Crystal record: Ba2FeIr4Ge3 (P-4m2)

This crystal was derived from Ca2FeIr4Ge3 (P-4m2) by replacing Ca by Ba.

Structure relaxed by r2SCAN in the program VASP. Also run on that structure: v2-sregTM (VASP). Relaxed separately: PBEsol (VASP) and the machine-learned potential PET-OMat-S.

Computing times, on virtual CPUs of a shared Intel Xeon server
Method | k-points | One run
r2SCAN (VASP) | 8×8×3 | not given
r2SCAN (GPAW) | 8×8×3 | 4.4 min on 8 CPUs
PBEsol (VASP) | 8×8×3 | not given
v2-sregTM (VASP) | 8×8×3 | not given
LAK (VASP) | 8×8×3 | not given
PET-OMat-S | n/a | under 1 s on 1 CPU
PBEsol+DMFT (w2dynamics) | 8×8×4 | not given
One run is the wall time to compute the 10-atom cell from scratch, at fixed geometry with those k-points, plus any analysis of its bands, orbitals and charges, which differs between methods. DMFT's k-points and times are for primitive cells, which can have fewer atoms, and one run covers its bands and all the iterations of its loop.

r2SCAN tends to overstate a metal's moments. v2-sregTM is a simplified and regularised form of Tao and Mo's meta-GGA. The density of states is a broadened average over interpolated bands, and can be 20% or more from the value at the Fermi level itself. The spins were started parallel, and another order may lie lower.

The crystal is tetragonal, P-4m2 (No. 115), with a = 4.277 Å, c = 10.828 Å. Its sites are Ba 2g (0, 1/2, 0.2475); Fe 1a (0, 0, 0); Ge 1b (1/2, 1/2, 0), 2g (1/2, 0, 0.3807); Ir 1c (1/2, 1/2, 1/2), 1d (0, 0, 1/2), 2g (1/2, 0, 0.1244).

Property | Method and value
Formation energy (eV/atom) | r2SCAN gives −0.476, PBEsol gives −0.383, PET-OMat-S gives −0.357
Spin moment per atom (μB) | r2SCAN gives 0.40, PBEsol gives 0.35, v2-sregTM gives 0.38
Volume per atom (Å³) | r2SCAN gives 19.81, PBEsol gives 19.13, PET-OMat-S gives 20.08
Bulk modulus (GPa) | PET-OMat-S gives 104
Density of states at E_F (states/eV per atom) | r2SCAN gives 0.46, PBEsol gives 0.63, v2-sregTM gives 0.56

It has no band gap in r2SCAN, and the states at the Fermi level are mainly Ir d and Fe d. Dynamical mean-field theory (PBEsol+DMFT in w2dynamics; U = 6.6 eV and J = 0.82 eV on Fe d) describes the paramagnet at 600 K. Such results depend on U and J. The paramagnet is a bad metal, in which d electrons of Fe scatter too strongly to form quasiparticles, so it has no mass enhancement. It has unscreened d moments of up to 2.7 μB.

At 0 K, PET-OMat-S finds no imaginary vibration in a supercell of 40 atoms.